Relaxed structures: Hf2ZrSnS8

Biaxial strain was applied to Hf2ZrSnS8 in the (001) plane. Positive strain is tensile. Indices refer to the conventional cell of the ordered crystal (P2/m). On the hexagonal axes of the simpler crystal in which Zr and Sn aren't told apart, (001) is of the type {0001}. The atoms and the rest of the lattice relaxed, so that the only stress is the imposed one.

Hf2ZrSnS8 (P2/m), +1.2% biaxial strain in the (001) plane, relaxed in PBE+D3(BJ) (GPAW):
{"group": "P2/m", "cell": {"a": 6.38, "b": 3.666, "c": 11.468, "beta": 90.82}, "sites": [["Hf", "1a", 0, 0, 0], ["Hf", "1e", 0.5, 0.5, 0], ["S", "2m", 0.3295, 0, 0.876], ["S", "2m", 0.3349, 0, 0.3723], ["S", "2n", 0.1622, 0.5, 0.6278], ["S", "2n", 0.17, 0.5, 0.1248], ["Sn", "1h", 0.5, 0.5, 0.5], ["Zr", "1c", 0, 0, 0.5]]}

Hf2ZrSnS8 (P2/m), +2.4% biaxial strain in the (001) plane, relaxed in PBE+D3(BJ) (GPAW):
{"group": "P2/m", "cell": {"a": 6.456, "b": 3.709, "c": 11.38, "beta": 90.85}, "sites": [["Hf", "1a", 0, 0, 0], ["Hf", "1e", 0.5, 0.5, 0], ["S", "2m", 0.3295, 0, 0.8769], ["S", "2m", 0.3344, 0, 0.3729], ["S", "2n", 0.1626, 0.5, 0.6268], ["S", "2n", 0.17, 0.5, 0.1239], ["Sn", "1h", 0.5, 0.5, 0.5], ["Zr", "1c", 0, 0, 0.5]]}

Hf2ZrSnS8 (P2/m), +3.6% biaxial strain in the (001) plane, relaxed in PBE+D3(BJ) (GPAW):
{"group": "P2/m", "cell": {"a": 6.532, "b": 3.753, "c": 11.288, "beta": 90.87}, "sites": [["Hf", "1a", 0, 0, 0], ["Hf", "1e", 0.5, 0.5, 0], ["S", "2m", 0.3296, 0, 0.8778], ["S", "2m", 0.3338, 0, 0.3735], ["S", "2n", 0.163, 0.5, 0.6258], ["S", "2n", 0.1699, 0.5, 0.123], ["Sn", "1h", 0.5, 0.5, 0.5], ["Zr", "1c", 0, 0, 0.5]]}

Hf2ZrSnS8 (P2/m), +3.6% biaxial strain in the (001) plane, other dimensions held, relaxed in PBE+D3(BJ) (GPAW):
{"group": "P2/m", "cell": {"a": 6.532, "b": 3.753, "c": 11.541, "beta": 90.82}, "sites": [["Hf", "1a", 0, 0, 0], ["Hf", "1e", 0.5, 0.5, 0], ["S", "2m", 0.3298, 0, 0.8801], ["S", "2m", 0.3347, 0, 0.3759], ["S", "2n", 0.1626, 0.5, 0.6234], ["S", "2n", 0.1698, 0.5, 0.1206], ["Sn", "1h", 0.5, 0.5, 0.5], ["Zr", "1c", 0, 0, 0.5]]}
